Relaxed structures: PdAgO2

Biaxial strain was applied to PdAgO2 in the (001) plane. Positive strain is tensile. Indices refer to the conventional cell of the ordered crystal (Pmmm). On the tetragonal axes of the simpler crystal in which Pd and Ag aren't told apart, (001) is of the type {001}. The atoms and the rest of the lattice relaxed, so that the only stress is the imposed one.

PdAgO2 (Pmmm), relaxed in r2SCAN (our DFT code):
{"group": "Pmmm", "cell": {"a": 2.998, "b": 3.355, "c": 5.42}, "sites": [["Ag", "1a", 0, 0, 0], ["O", "2r", 0, 0.5, 0.2536], ["Pd", "1h", 0.5, 0.5, 0.5]]}

PdAgO2 (Pmmm), relaxed in rev-vdW-DF2 (VASP):
{"group": "Pmmm", "cell": {"a": 3.01, "b": 3.348, "c": 5.447}, "sites": [["Ag", "1a", 0, 0, 0], ["O", "2r", 0, 0.5, 0.2543], ["Pd", "1h", 0.5, 0.5, 0.5]]}

PdAgO2 (Pmmm), relaxed in BEEF-vdW (VASP):
{"group": "Pmmm", "cell": {"a": 3.059, "b": 3.419, "c": 5.538}, "sites": [["Ag", "1a", 0, 0, 0], ["O", "2r", 0, 0.5, 0.2569], ["Pd", "1h", 0.5, 0.5, 0.5]]}

PdAgO2 (Pmmm), relaxed in LAK (VASP):
{"group": "Pmmm", "cell": {"a": 3.059, "b": 3.421, "c": 5.507}, "sites": [["Ag", "1a", 0, 0, 0], ["O", "2r", 0, 0.5, 0.2548], ["Pd", "1h", 0.5, 0.5, 0.5]]}

PdAgO2 (Pmmm), relaxed in HSE06 (our DFT code):
{"group": "Pmmm", "cell": {"a": 3.0, "b": 3.39, "c": 5.339}, "sites": [["Ag", "1a", 0, 0, 0], ["O", "2r", 0, 0.5, 0.2516], ["Pd", "1h", 0.5, 0.5, 0.5]]}

PdAgO2 (Pmmm), -2% biaxial strain in the (001) plane, relaxed in r2SCAN (our DFT code):
{"group": "Pmmm", "cell": {"a": 2.938, "b": 3.288, "c": 5.531}, "sites": [["Ag", "1a", 0, 0, 0], ["O", "2r", 0, 0.5, 0.2543], ["Pd", "1h", 0.5, 0.5, 0.5]]}

PdAgO2 (Pmmm), -2% biaxial strain in the (001) plane, relaxed in PBEsol (our DFT code):
{"group": "Pmmm", "cell": {"a": 2.927, "b": 3.27, "c": 5.49}, "sites": [["Ag", "1a", 0, 0, 0], ["O", "2r", 0, 0.5, 0.2541], ["Pd", "1h", 0.5, 0.5, 0.5]]}

PdAgO2 (Pmmm), -2% biaxial strain in the (001) plane, relaxed in rev-vdW-DF2 (VASP):
{"group": "Pmmm", "cell": {"a": 2.95, "b": 3.281, "c": 5.562}, "sites": [["Ag", "1a", 0, 0, 0], ["O", "2r", 0, 0.5, 0.255], ["Pd", "1h", 0.5, 0.5, 0.5]]}

PdAgO2 (Pmmm), -2% biaxial strain in the (001) plane, relaxed in BEEF-vdW (VASP):
{"group": "Pmmm", "cell": {"a": 2.998, "b": 3.35, "c": 5.646}, "sites": [["Ag", "1a", 0, 0, 0], ["O", "2r", 0, 0.5, 0.2576], ["Pd", "1h", 0.5, 0.5, 0.5]]}

PdAgO2 (Pmmm), -2% biaxial strain in the (001) plane, relaxed in LAK (VASP):
{"group": "Pmmm", "cell": {"a": 2.998, "b": 3.353, "c": 5.617}, "sites": [["Ag", "1a", 0, 0, 0], ["O", "2r", 0, 0.5, 0.2556], ["Pd", "1h", 0.5, 0.5, 0.5]]}

PdAgO2 (Pmmm), -2% biaxial strain in the (001) plane, relaxed in HSE06 (our DFT code):
{"group": "Pmmm", "cell": {"a": 2.94, "b": 3.324, "c": 5.433}, "sites": [["Ag", "1a", 0, 0, 0], ["O", "2r", 0, 0.5, 0.2519], ["Pd", "1h", 0.5, 0.5, 0.5]]}

PdAgO2 (Pmmm), -1% biaxial strain in the (001) plane, relaxed in r2SCAN (our DFT code):
{"group": "Pmmm", "cell": {"a": 2.968, "b": 3.321, "c": 5.474}, "sites": [["Ag", "1a", 0, 0, 0], ["O", "2r", 0, 0.5, 0.2539], ["Pd", "1h", 0.5, 0.5, 0.5]]}

PdAgO2 (Pmmm), -1% biaxial strain in the (001) plane, relaxed in PBEsol (our DFT code):
{"group": "Pmmm", "cell": {"a": 2.957, "b": 3.303, "c": 5.43}, "sites": [["Ag", "1a", 0, 0, 0], ["O", "2r", 0, 0.5, 0.2537], ["Pd", "1h", 0.5, 0.5, 0.5]]}

PdAgO2 (Pmmm), -1% biaxial strain in the (001) plane, relaxed in rev-vdW-DF2 (VASP):
{"group": "Pmmm", "cell": {"a": 2.98, "b": 3.315, "c": 5.503}, "sites": [["Ag", "1a", 0, 0, 0], ["O", "2r", 0, 0.5, 0.2546], ["Pd", "1h", 0.5, 0.5, 0.5]]}

PdAgO2 (Pmmm), -1% biaxial strain in the (001) plane, relaxed in BEEF-vdW (VASP):
{"group": "Pmmm", "cell": {"a": 3.029, "b": 3.384, "c": 5.591}, "sites": [["Ag", "1a", 0, 0, 0], ["O", "2r", 0, 0.5, 0.2572], ["Pd", "1h", 0.5, 0.5, 0.5]]}

PdAgO2 (Pmmm), -1% biaxial strain in the (001) plane, relaxed in LAK (VASP):
{"group": "Pmmm", "cell": {"a": 3.028, "b": 3.387, "c": 5.56}, "sites": [["Ag", "1a", 0, 0, 0], ["O", "2r", 0, 0.5, 0.2552], ["Pd", "1h", 0.5, 0.5, 0.5]]}

PdAgO2 (Pmmm), -1% biaxial strain in the (001) plane, relaxed in HSE06 (our DFT code):
{"group": "Pmmm", "cell": {"a": 2.97, "b": 3.358, "c": 5.384}, "sites": [["Ag", "1a", 0, 0, 0], ["O", "2r", 0, 0.5, 0.2517], ["Pd", "1h", 0.5, 0.5, 0.5]]}

PdAgO2 (Pmmm), +1% biaxial strain in the (001) plane, relaxed in r2SCAN (our DFT code):
{"group": "Pmmm", "cell": {"a": 3.028, "b": 3.389, "c": 5.368}, "sites": [["Ag", "1a", 0, 0, 0], ["O", "2r", 0, 0.5, 0.2534], ["Pd", "1h", 0.5, 0.5, 0.5]]}

PdAgO2 (Pmmm), +1% biaxial strain in the (001) plane, relaxed in PBEsol (our DFT code):
{"group": "Pmmm", "cell": {"a": 3.017, "b": 3.37, "c": 5.32}, "sites": [["Ag", "1a", 0, 0, 0], ["O", "2r", 0, 0.5, 0.2532], ["Pd", "1h", 0.5, 0.5, 0.5]]}

PdAgO2 (Pmmm), +1% biaxial strain in the (001) plane, relaxed in rev-vdW-DF2 (VASP):
{"group": "Pmmm", "cell": {"a": 3.04, "b": 3.382, "c": 5.393}, "sites": [["Ag", "1a", 0, 0, 0], ["O", "2r", 0, 0.5, 0.2541], ["Pd", "1h", 0.5, 0.5, 0.5]]}

PdAgO2 (Pmmm), +1% biaxial strain in the (001) plane, relaxed in BEEF-vdW (VASP):
{"group": "Pmmm", "cell": {"a": 3.09, "b": 3.453, "c": 5.488}, "sites": [["Ag", "1a", 0, 0, 0], ["O", "2r", 0, 0.5, 0.2567], ["Pd", "1h", 0.5, 0.5, 0.5]]}

PdAgO2 (Pmmm), +1% biaxial strain in the (001) plane, relaxed in LAK (VASP):
{"group": "Pmmm", "cell": {"a": 3.09, "b": 3.455, "c": 5.459}, "sites": [["Ag", "1a", 0, 0, 0], ["O", "2r", 0, 0.5, 0.2547], ["Pd", "1h", 0.5, 0.5, 0.5]]}

PdAgO2 (Pmmm), +1% biaxial strain in the (001) plane, relaxed in HSE06 (our DFT code):
{"group": "Pmmm", "cell": {"a": 3.03, "b": 3.426, "c": 5.293}, "sites": [["Ag", "1a", 0, 0, 0], ["O", "2r", 0, 0.5, 0.2515], ["Pd", "1h", 0.5, 0.5, 0.5]]}

PdAgO2 (Pmmm), +2% biaxial strain in the (001) plane, relaxed in r2SCAN (our DFT code):
{"group": "Pmmm", "cell": {"a": 3.058, "b": 3.422, "c": 5.319}, "sites": [["Ag", "1a", 0, 0, 0], ["O", "2r", 0, 0.5, 0.2533], ["Pd", "1h", 0.5, 0.5, 0.5]]}

PdAgO2 (Pmmm), +2% biaxial strain in the (001) plane, relaxed in PBEsol (our DFT code):
{"group": "Pmmm", "cell": {"a": 3.046, "b": 3.403, "c": 5.269}, "sites": [["Ag", "1a", 0, 0, 0], ["O", "2r", 0, 0.5, 0.2531], ["Pd", "1h", 0.5, 0.5, 0.5]]}

PdAgO2 (Pmmm), +2% biaxial strain in the (001) plane, relaxed in rev-vdW-DF2 (VASP):
{"group": "Pmmm", "cell": {"a": 3.07, "b": 3.415, "c": 5.342}, "sites": [["Ag", "1a", 0, 0, 0], ["O", "2r", 0, 0.5, 0.2539], ["Pd", "1h", 0.5, 0.5, 0.5]]}

PdAgO2 (Pmmm), +2% biaxial strain in the (001) plane, relaxed in BEEF-vdW (VASP):
{"group": "Pmmm", "cell": {"a": 3.12, "b": 3.487, "c": 5.441}, "sites": [["Ag", "1a", 0, 0, 0], ["O", "2r", 0, 0.5, 0.2565], ["Pd", "1h", 0.5, 0.5, 0.5]]}

PdAgO2 (Pmmm), +2% biaxial strain in the (001) plane, relaxed in LAK (VASP):
{"group": "Pmmm", "cell": {"a": 3.12, "b": 3.49, "c": 5.415}, "sites": [["Ag", "1a", 0, 0, 0], ["O", "2r", 0, 0.5, 0.2546], ["Pd", "1h", 0.5, 0.5, 0.5]]}

PdAgO2 (Pmmm), +2% biaxial strain in the (001) plane, relaxed in HSE06 (our DFT code):
{"group": "Pmmm", "cell": {"a": 3.06, "b": 3.46, "c": 5.251}, "sites": [["Ag", "1a", 0, 0, 0], ["O", "2r", 0, 0.5, 0.2515], ["Pd", "1h", 0.5, 0.5, 0.5]]}

PdAgO2 (Pmmm), +2% biaxial strain in the (001) plane, other dimensions held, relaxed in r2SCAN (our DFT code):
{"group": "Pmmm", "cell": {"a": 3.058, "b": 3.422, "c": 5.42}, "sites": [["Ag", "1a", 0, 0, 0], ["O", "2r", 0, 0.5, 0.2554], ["Pd", "1h", 0.5, 0.5, 0.5]]}

PdAgO2 (Pmmm), +2% biaxial strain in the (001) plane, other dimensions held, relaxed in PBEsol (our DFT code):
{"group": "Pmmm", "cell": {"a": 3.046, "b": 3.403, "c": 5.374}, "sites": [["Ag", "1a", 0, 0, 0], ["O", "2r", 0, 0.5, 0.2553], ["Pd", "1h", 0.5, 0.5, 0.5]]}

PdAgO2 (Pmmm), +2% biaxial strain in the (001) plane, other dimensions held, relaxed in rev-vdW-DF2 (VASP):
{"group": "Pmmm", "cell": {"a": 3.07, "b": 3.415, "c": 5.447}, "sites": [["Ag", "1a", 0, 0, 0], ["O", "2r", 0, 0.5, 0.2561], ["Pd", "1h", 0.5, 0.5, 0.5]]}

PdAgO2 (Pmmm), +2% biaxial strain in the (001) plane, other dimensions held, relaxed in BEEF-vdW (VASP):
{"group": "Pmmm", "cell": {"a": 3.12, "b": 3.487, "c": 5.538}, "sites": [["Ag", "1a", 0, 0, 0], ["O", "2r", 0, 0.5, 0.2588], ["Pd", "1h", 0.5, 0.5, 0.5]]}

PdAgO2 (Pmmm), +2% biaxial strain in the (001) plane, other dimensions held, relaxed in LAK (VASP):
{"group": "Pmmm", "cell": {"a": 3.12, "b": 3.49, "c": 5.507}, "sites": [["Ag", "1a", 0, 0, 0], ["O", "2r", 0, 0.5, 0.2566], ["Pd", "1h", 0.5, 0.5, 0.5]]}

PdAgO2 (Pmmm), +2% biaxial strain in the (001) plane, other dimensions held, relaxed in HSE06 (our DFT code):
{"group": "Pmmm", "cell": {"a": 3.06, "b": 3.46, "c": 5.338}, "sites": [["Ag", "1a", 0, 0, 0], ["O", "2r", 0, 0.5, 0.2532], ["Pd", "1h", 0.5, 0.5, 0.5]]}
